Relaxed structures: CrMo3C2N2

In CrMo3C2N2, every Mo atom was replaced by Ti, V or W. Each began in the structure of CrMo3C2N2, and the atoms and the lattice relaxed within its symmetry.

CrMo3C2N2 (P-6m2), relaxed in r2SCAN (VASP):
{"group": "P-6m2", "cell": {"a": 2.849, "c": 11.095}, "sites": [["C", "2i", "2/3", "1/3", 0.3724], ["Cr", "1a", 0, 0, 0], ["Mo", "1b", 0, 0, 0.5], ["Mo", "2g", 0, 0, 0.2437], ["N", "2h", "1/3", "2/3", 0.1114]]}

CrMo3C2N2 (P-6m2), relaxed in vdW-DF3-opt2 (Quantum ESPRESSO):
{"group": "P-6m2", "cell": {"a": 2.838, "c": 11.099}, "sites": [["C", "2i", "2/3", "1/3", 0.3724], ["Cr", "1a", 0, 0, 0], ["Mo", "1b", 0, 0, 0.5], ["Mo", "2g", 0, 0, 0.2436], ["N", "2h", "1/3", "2/3", 0.1112]]}

CrMo3C2N2 (P-6m2), relaxed in optB86b-vdW (VASP):
{"group": "P-6m2", "cell": {"a": 2.842, "c": 11.1}, "sites": [["C", "2i", "2/3", "1/3", 0.3724], ["Cr", "1a", 0, 0, 0], ["Mo", "1b", 0, 0, 0.5], ["Mo", "2g", 0, 0, 0.2435], ["N", "2h", "1/3", "2/3", 0.1119]]}

CrMo3C2N2 (P-6m2), relaxed in revTPSS (VASP):
{"group": "P-6m2", "cell": {"a": 2.837, "c": 11.126}, "sites": [["C", "2i", "2/3", "1/3", 0.3725], ["Cr", "1a", 0, 0, 0], ["Mo", "1b", 0, 0, 0.5], ["Mo", "2g", 0, 0, 0.2439], ["N", "2h", "1/3", "2/3", 0.1108]]}

CrTi3C2N2 (P-6m2), spin-polarized, relaxed in PBEsol (GPAW):
{"group": "P-6m2", "cell": {"a": 2.917, "c": 10.467}, "sites": [["C", "2i", "2/3", "1/3", 0.3659], ["Cr", "1a", 0, 0, 0], ["N", "2h", "1/3", "2/3", 0.1148], ["Ti", "1b", 0, 0, 0.5], ["Ti", "2g", 0, 0, 0.2469]]}

CrW3C2N2 (P-6m2), relaxed in PBEsol (GPAW):
{"group": "P-6m2", "cell": {"a": 2.837, "c": 11.1}, "sites": [["C", "2i", "2/3", "1/3", 0.3723], ["Cr", "1a", 0, 0, 0], ["N", "2h", "1/3", "2/3", 0.1126], ["W", "1b", 0, 0, 0.5], ["W", "2g", 0, 0, 0.2432]]}

CrW3C2N2 (P-6m2), relaxed in vdW-DF3-opt2 (Quantum ESPRESSO):
{"group": "P-6m2", "cell": {"a": 2.851, "c": 11.163}, "sites": [["C", "2i", "2/3", "1/3", 0.3723], ["Cr", "1a", 0, 0, 0], ["N", "2h", "1/3", "2/3", 0.1122], ["W", "1b", 0, 0, 0.5], ["W", "2g", 0, 0, 0.2434]]}

CrW3C2N2 (P-6m2), relaxed in optB86b-vdW (VASP):
{"group": "P-6m2", "cell": {"a": 2.854, "c": 11.167}, "sites": [["C", "2i", "2/3", "1/3", 0.3723], ["Cr", "1a", 0, 0, 0], ["N", "2h", "1/3", "2/3", 0.1128], ["W", "1b", 0, 0, 0.5], ["W", "2g", 0, 0, 0.2433]]}

CrW3C2N2 (P-6m2), relaxed in revTPSS (VASP):
{"group": "P-6m2", "cell": {"a": 2.838, "c": 11.152}, "sites": [["C", "2i", "2/3", "1/3", 0.3725], ["Cr", "1a", 0, 0, 0], ["N", "2h", "1/3", "2/3", 0.1125], ["W", "1b", 0, 0, 0.5], ["W", "2g", 0, 0, 0.2437]]}

CrTi3C2N2 (P-6m2), held on the lattice of CrMo3C2N2, relaxed in r2SCAN (VASP):
{"group": "P-6m2", "cell": {"a": 2.849, "c": 11.095}, "sites": [["C", "2i", "2/3", "1/3", 0.3664], ["Cr", "1a", 0, 0, 0], ["N", "2h", "1/3", "2/3", 0.1129], ["Ti", "1b", 0, 0, 0.5], ["Ti", "2g", 0, 0, 0.2471]]}

CrTi3C2N2 (P-6m2), held on the lattice of CrMo3C2N2, relaxed in PBEsol (GPAW):
{"group": "P-6m2", "cell": {"a": 2.823, "c": 11.038}, "sites": [["C", "2i", "2/3", "1/3", 0.3676], ["Cr", "1a", 0, 0, 0], ["N", "2h", "1/3", "2/3", 0.1124], ["Ti", "1b", 0, 0, 0.5], ["Ti", "2g", 0, 0, 0.2461]]}
